Trigonal Ba7SrIr2S12 from first principles

Ba7SrIr2S12 was built from Ba4IrO6 (R-3c) by replacing O by S, then replacing 12.5% of the Ba by Sr in an ordered pattern.

r2SCAN: meta-GGA DFT (VASP), gave the structure
PBEsol: plane-wave DFT (VASP), relaxed for itself

Computing times, on virtual CPUs of a shared Intel Xeon server
Method | k-points | One run
r2SCAN (VASP) | 4×4×4 | 3.8 min on 16 CPUs
PBEsol (VASP) | 4×4×4 | 2.8 min on 12 CPUs
HSE06 (VASP) | 2×2×2 | 8.3 min on 16 CPUs
One run is the wall time to compute the 22-atom cell from scratch, at fixed geometry with those k-points, plus any analysis of its bands, orbitals and charges, which differs between methods.

The formation energy's elemental references include the S8 molecule. Optical values are for the mean permittivity over polarisations, from direct transitions, broadened by 0.1 eV or more, and lack excitons, local fields and phonons. They have a k-mesh of their own (6×6×6), which can leave them a few per cent off. In tests on transparent crystals, the index at 589 nm was typically 11% too high in PBEsol and 6% too high in r2SCAN. In tests on known crystals, the index and extinction at 193 nm were typically 0.1 off, and at times 0.6. The density of states is a broadened average over interpolated bands, and can be 20% or more from the value at the Fermi level itself. A review of the runs doubts the density of states, as the average over energy may be far from the value at the Fermi level itself, and can even change the other way.

The crystal is trigonal, R32 (No. 155, hexagonal axes), with a = 11.847 Å, c = 14.539 Å. Its sites are S 18f (0.0249, 0.1790, 0.1494), 18f (0.1801, 0.1558, 0.3443); Sr 3a (0, 0, 0); Ba 3b (0, 0, 1/2), 9d (0, 0.3710, 0), 9e (0, 0.6277, 1/2); Ir 6c (0, 0, 0.2477).

Formation energy (eV/atom): r2SCAN gives −1.828, PBEsol gives −1.637
Volume per atom (Å³): r2SCAN gives 26.78, PBEsol gives 25.51
Reflectance at 589 nm (%): r2SCAN gives 20.4, PBEsol gives 26.5
Refractive index at 589 nm: r2SCAN gives 2.64, PBEsol gives 3.08
Extinction coefficient at 193 nm: r2SCAN gives 1.54, PBEsol gives 1.62
Density of states within 0.4 eV of E_F (states/eV per atom): r2SCAN gives 0.60, PBEsol gives 0.56

It has no band gap in r2SCAN, and the states at the Fermi level are mainly Ir d and S p.

Its r2SCAN energy of mixing from Ba4IrS6 and Sr4IrS6 in the R-3c structure is −13 meV/atom.